Computed properties of Na2ZnSiS2Se2 (Fmm2)

Na2ZnSiS2Se2 was modelled from Ag2HgSiS2Se2 (Fmm2) by replacing Ag by Na, then replacing Hg by Zn.

The geometry is from r2SCAN (our DFT code, 500 eV cutoff) under symmetry constraints. Values from the hybrid HSE06 (our DFT code), PBEsol (our DFT code) and the machine-learned potential PET-OMAD-S follow a separate relaxation.

Computing times, on virtual CPUs of a shared AMD EPYC server
Method | k-points | One run
r2SCAN (our DFT code) | 7×7×7 | 2.2 min on 1 CPU
PBEsol (our DFT code) | 7×7×7 | 76 s on 1 CPU
rSCAN (VASP) | 7×7×7 | not given
r2SCAN-L (VASP) | 7×7×7 | not given
HSE06 (our DFT code) | 7×7×7 | 57 s on 8 CPUs
PET-OMAD-S | n/a | under 1 s on 1 CPU
One run is the wall time to compute the 8-atom cell from scratch, at fixed geometry with those k-points, plus any analysis of its bands, orbitals and charges, which differs between methods.

The formation energy's elemental references include the S8 molecule.

Property | r2SCAN | HSE06 | PBEsol | PET-OMAD-S
Band gap (eV) | 1.58 | 2.12 | 1.01 | n/a
Formation energy (eV/atom) | −0.966 | −0.928 | −0.799 | −0.804
Volume per atom (Å³) | 24.21 | 24.46 | 23.94 | 23.98
Harmonic-mean electron mass (m_e) | 0.248 | 0.245 | 0.224 | n/a
Highest TO phonon at Γ (cm⁻¹) | 487 | 495 | 483 | 485

In r2SCAN the gap is indirect; the valence edge is mainly Se p.

At 0 K, r2SCAN finds no imaginary vibration at the zone centre, though PBEsol finds almost no stiffness against one strain.

{"space_group": "Fmm2 (No. 42)", "abc_angstrom": [7.539, 7.758, 13.248], "angles": [90, 90, 90], "sites": [["Si", "4a", 0, 0, 0.7353], ["S", "8d", 0.2701, 0, 0.1395], ["Se", "8c", 0, 0.2665, 0.3393], ["Na", "8b", 0.25, 0.25, 0.4971], ["Zn", "4a", 0, 0, 0.2366]]}

Na has 2 S at 2.71 and 2 Se at 2.82 Å; Zn has 2 S at 2.41 and 2 Se at 2.47 Å; Si has 2 S at 2.15 and 2 Se at 2.28 Å.